Relaxed structures: MnRuCo2Pb2

A uniaxial stress strained MnRuCo2Pb2 along [1-100]. Positive strain is tensile. Indices refer to the conventional cell of the ordered crystal (P-3m1). The atoms and the rest of the lattice relaxed, so that the only stress is the imposed one.

MnRuCo2Pb2 (P-3m1), spin-polarized, relaxed in PBE (Quantum ESPRESSO):
{"group": "P-3m1", "cell": {"a": 4.41, "c": 5.677}, "sites": [["Co", "2d", "1/3", "2/3", 0.8314], ["Mn", "1a", 0, 0, 0], ["Pb", "2d", "1/3", "2/3", 0.2954], ["Ru", "1b", 0, 0, 0.5]]}

MnRuCo2Pb2 (P-3m1), -0.75% uniaxial strain along [1-100], spin-polarized, relaxed in PBE (Quantum ESPRESSO):
{"group": "C2/m", "cell": {"a": 7.581, "b": 4.418, "c": 5.7, "beta": 90.23}, "sites": [["Co", "4i", 0.1672, 0.5, 0.1666], ["Mn", "2a", 0, 0, 0], ["Pb", "4i", 0.1667, 0.5, 0.7045], ["Ru", "2c", 0, 0, 0.5]]}

MnRuCo2Pb2 (P-3m1), +0.75% uniaxial strain along [1-100], spin-polarized, relaxed in PBE (Quantum ESPRESSO):
{"group": "C2/m", "cell": {"a": 7.695, "b": 4.4, "c": 5.657, "beta": 90.22}, "sites": [["Co", "4i", 0.1661, 0.5, 0.8297], ["Mn", "2a", 0, 0, 0], ["Pb", "4i", 0.1667, 0.5, 0.2954], ["Ru", "2c", 0, 0, 0.5]]}

MnRuCo2Pb2 (P-3m1), +1.5% uniaxial strain along [1-100], spin-polarized, relaxed in PBE (Quantum ESPRESSO):
{"group": "C2/m", "cell": {"a": 7.752, "b": 4.39, "c": 5.639, "beta": 90.42}, "sites": [["Co", "4i", 0.1655, 0.5, 0.8281], ["Mn", "2a", 0, 0, 0], ["Pb", "4i", 0.1667, 0.5, 0.2954], ["Ru", "2c", 0, 0, 0.5]]}

MnRuCo2Pb2 (P-3m1), +1.5% uniaxial strain along [1-100], other dimensions held, spin-polarized, relaxed in PBE (Quantum ESPRESSO):
{"group": "C2/m", "cell": {"a": 7.752, "b": 4.41, "c": 5.678, "beta": 90.0}, "sites": [["Co", "4i", 0.165, 0.5, 0.1703], ["Mn", "2a", 0, 0, 0], ["Pb", "4i", 0.1671, 0.5, 0.7045], ["Ru", "2c", 0, 0, 0.5]]}
